Relaxed structures: AlB5As6

Hydrostatic pressure was applied to AlB5As6. The atoms and the lattice relaxed at each pressure.

AlB5As6 (Amm2), at 0.5 GPa, relaxed in PBE+D3(BJ) (GPAW):
{"group": "Amm2", "cell": {"a": 6.877, "b": 3.453, "c": 18.347}, "sites": [["Al", "2b", 0.5, 0, 0.9954], ["As", "2a", 0, 0, 0.1124], ["As", "2a", 0, 0, 0.4454], ["As", "2a", 0, 0, 0.7787], ["As", "2b", 0.5, 0, 0.2215], ["As", "2b", 0.5, 0, 0.571], ["As", "2b", 0.5, 0, 0.8724], ["B", "2a", 0, 0, 0.0019], ["B", "2a", 0, 0, 0.3345], ["B", "2a", 0, 0, 0.6683], ["B", "2b", 0.5, 0, 0.3248], ["B", "2b", 0.5, 0, 0.6737]]}

AlB5As6 (Amm2), at 1 GPa, relaxed in PBE+D3(BJ) (GPAW):
{"group": "Amm2", "cell": {"a": 6.783, "b": 3.449, "c": 18.329}, "sites": [["Al", "2b", 0.5, 0, 0.0045], ["As", "2a", 0, 0, 0.2214], ["As", "2a", 0, 0, 0.5547], ["As", "2a", 0, 0, 0.8877], ["As", "2b", 0.5, 0, 0.1275], ["As", "2b", 0.5, 0, 0.4289], ["As", "2b", 0.5, 0, 0.7784], ["B", "2a", 0, 0, 0.3317], ["B", "2a", 0, 0, 0.6656], ["B", "2a", 0, 0, 0.9982], ["B", "2b", 0.5, 0, 0.3262], ["B", "2b", 0.5, 0, 0.6751]]}

AlB5As6 (Amm2), at 2 GPa, relaxed in PBE+D3(BJ) (GPAW):
{"group": "Amm2", "cell": {"a": 6.621, "b": 3.442, "c": 18.296}, "sites": [["Al", "2b", 0.5, 0, 0.9957], ["As", "2a", 0, 0, 0.1121], ["As", "2a", 0, 0, 0.445], ["As", "2a", 0, 0, 0.7783], ["As", "2b", 0.5, 0, 0.2218], ["As", "2b", 0.5, 0, 0.5713], ["As", "2b", 0.5, 0, 0.8727], ["B", "2a", 0, 0, 0.0016], ["B", "2a", 0, 0, 0.3341], ["B", "2a", 0, 0, 0.668], ["B", "2b", 0.5, 0, 0.3252], ["B", "2b", 0.5, 0, 0.6741]]}
